Relaxed structures: Zn2InAl3O8

In Zn2InAl3O8, every Al atom was replaced by Sc or Ga. Each began in the structure of Zn2InAl3O8, and the atoms and the lattice relaxed within its symmetry.

Zn2InSc3O8 (R-3m), relaxed in PBEsol (Quantum ESPRESSO):
{"group": "R-3m", "cell": {"a": 6.196, "c": 15.113}, "sites": [["In", "3b", 0, 0, 0.5], ["O", "6c", 0, 0, 0.2596], ["O", "18h", 0.0163, 0.5082, 0.2554], ["Sc", "9e", 0, 0.5, 0], ["Zn", "6c", 0, 0, 0.1254]]}

Zn2InSc3O8 (R-3m), relaxed in LDA (SIESTA):
{"group": "R-3m", "cell": {"a": 6.146, "c": 14.983}, "sites": [["In", "3b", 0, 0, 0.5], ["O", "6c", 0, 0, 0.2595], ["O", "18h", 0.0146, 0.5073, 0.256], ["Sc", "9e", 0, 0.5, 0], ["Zn", "6c", 0, 0, 0.1256]]}

Zn2InGa3O8 (R-3m), held on the lattice of Zn2InAl3O8, relaxed in r2SCAN (VASP):
{"group": "R-3m", "cell": {"a": 5.787, "c": 14.831}, "sites": [["Ga", "9e", 0, 0.5, 0], ["In", "3b", 0, 0, 0.5], ["O", "6c", 0, 0, 0.2598], ["O", "18h", 0.0176, 0.5088, 0.2601], ["Zn", "6c", 0, 0, 0.1269]]}

Zn2InGa3O8 (R-3m), held on the lattice of Zn2InAl3O8, relaxed in PBEsol (Quantum ESPRESSO):
{"group": "R-3m", "cell": {"a": 5.795, "c": 14.805}, "sites": [["Ga", "9e", 0, 0.5, 0], ["In", "3b", 0, 0, 0.5], ["O", "6c", 0, 0, 0.2596], ["O", "18h", 0.0176, 0.5088, 0.2598], ["Zn", "6c", 0, 0, 0.127]]}

Zn2InGa3O8 (R-3m), held on the lattice of Zn2InAl3O8, relaxed in LDA (SIESTA):
{"group": "R-3m", "cell": {"a": 5.743, "c": 14.69}, "sites": [["Ga", "9e", 0, 0.5, 0], ["In", "3b", 0, 0, 0.5], ["O", "6c", 0, 0, 0.2594], ["O", "18h", 0.0161, 0.5081, 0.2602], ["Zn", "6c", 0, 0, 0.1271]]}
